Relaxed structures: Ba2MgAg3Sn4

In Ba2MgAg3Sn4, every Mg atom was replaced by Li or Zn. Each began in the structure of Ba2MgAg3Sn4, and the atoms and the lattice relaxed within its symmetry.

Ba2MgAg3Sn4 (P-4m2), relaxed in PBEsol (Quantum ESPRESSO):
{"group": "P-4m2", "cell": {"a": 4.706, "c": 11.846}, "sites": [["Ag", "1b", 0.5, 0.5, 0], ["Ag", "2g", 0, 0.5, 0.6332], ["Ba", "2g", 0, 0.5, 0.251], ["Mg", "1a", 0, 0, 0], ["Sn", "1c", 0.5, 0.5, 0.5], ["Sn", "1d", 0, 0, 0.5], ["Sn", "2g", 0, 0.5, 0.864]]}

Ba2MgAg3Sn4 (P-4m2), relaxed in BEEF-vdW (VASP):
{"group": "P-4m2", "cell": {"a": 4.835, "c": 12.279}, "sites": [["Ag", "1b", 0.5, 0.5, 0], ["Ag", "2g", 0, 0.5, 0.6367], ["Ba", "2g", 0, 0.5, 0.2491], ["Mg", "1a", 0, 0, 0], ["Sn", "1c", 0.5, 0.5, 0.5], ["Sn", "1d", 0, 0, 0.5], ["Sn", "2g", 0, 0.5, 0.8659]]}

Ba2LiAg3Sn4 (P-4m2), relaxed in PBEsol (Quantum ESPRESSO):
{"group": "P-4m2", "cell": {"a": 4.751, "c": 11.39}, "sites": [["Ag", "1b", 0.5, 0.5, 0], ["Ag", "2g", 0, 0.5, 0.6351], ["Ba", "2g", 0, 0.5, 0.2445], ["Li", "1a", 0, 0, 0], ["Sn", "1c", 0.5, 0.5, 0.5], ["Sn", "1d", 0, 0, 0.5], ["Sn", "2g", 0, 0.5, 0.875]]}

Ba2LiAg3Sn4 (P-4m2), relaxed in BEEF-vdW (VASP):
{"group": "P-4m2", "cell": {"a": 4.834, "c": 12.074}, "sites": [["Ag", "1b", 0.5, 0.5, 0], ["Ag", "2g", 0, 0.5, 0.6408], ["Ba", "2g", 0, 0.5, 0.2435], ["Li", "1a", 0, 0, 0], ["Sn", "1c", 0.5, 0.5, 0.5], ["Sn", "1d", 0, 0, 0.5], ["Sn", "2g", 0, 0.5, 0.875]]}

Ba2ZnAg3Sn4 (P-4m2), relaxed in PBEsol (Quantum ESPRESSO):
{"group": "P-4m2", "cell": {"a": 4.691, "c": 11.573}, "sites": [["Ag", "1b", 0.5, 0.5, 0], ["Ag", "2g", 0, 0.5, 0.6374], ["Ba", "2g", 0, 0.5, 0.2424], ["Sn", "1c", 0.5, 0.5, 0.5], ["Sn", "1d", 0, 0, 0.5], ["Sn", "2g", 0, 0.5, 0.8739], ["Zn", "1a", 0, 0, 0]]}

Ba2ZnAg3Sn4 (P-4m2), relaxed in BEEF-vdW (VASP):
{"group": "P-4m2", "cell": {"a": 4.835, "c": 11.998}, "sites": [["Ag", "1b", 0.5, 0.5, 0], ["Ag", "2g", 0, 0.5, 0.6396], ["Ba", "2g", 0, 0.5, 0.2415], ["Sn", "1c", 0.5, 0.5, 0.5], ["Sn", "1d", 0, 0, 0.5], ["Sn", "2g", 0, 0.5, 0.8741], ["Zn", "1a", 0, 0, 0]]}

Ba2ZnAg3Sn4 (P-4m2), held on the lattice of Ba2MgAg3Sn4, relaxed in r2SCAN (VASP):
{"group": "P-4m2", "cell": {"a": 4.769, "c": 12.018}, "sites": [["Ag", "1b", 0.5, 0.5, 0], ["Ag", "2g", 0, 0.5, 0.6385], ["Ba", "2g", 0, 0.5, 0.2424], ["Sn", "1c", 0.5, 0.5, 0.5], ["Sn", "1d", 0, 0, 0.5], ["Sn", "2g", 0, 0.5, 0.8746], ["Zn", "1a", 0, 0, 0]]}

Ba2ZnAg3Sn4 (P-4m2), held on the lattice of Ba2MgAg3Sn4, relaxed in PBEsol (Quantum ESPRESSO):
{"group": "P-4m2", "cell": {"a": 4.706, "c": 11.847}, "sites": [["Ag", "1b", 0.5, 0.5, 0], ["Ag", "2g", 0, 0.5, 0.6385], ["Ba", "2g", 0, 0.5, 0.242], ["Sn", "1c", 0.5, 0.5, 0.5], ["Sn", "1d", 0, 0, 0.5], ["Sn", "2g", 0, 0.5, 0.8738], ["Zn", "1a", 0, 0, 0]]}

Ba2ZnAg3Sn4 (P-4m2), held on the lattice of Ba2MgAg3Sn4, relaxed in BEEF-vdW (VASP):
{"group": "P-4m2", "cell": {"a": 4.836, "c": 12.279}, "sites": [["Ag", "1b", 0.5, 0.5, 0], ["Ag", "2g", 0, 0.5, 0.6411], ["Ba", "2g", 0, 0.5, 0.2409], ["Sn", "1c", 0.5, 0.5, 0.5], ["Sn", "1d", 0, 0, 0.5], ["Sn", "2g", 0, 0.5, 0.874], ["Zn", "1a", 0, 0, 0]]}
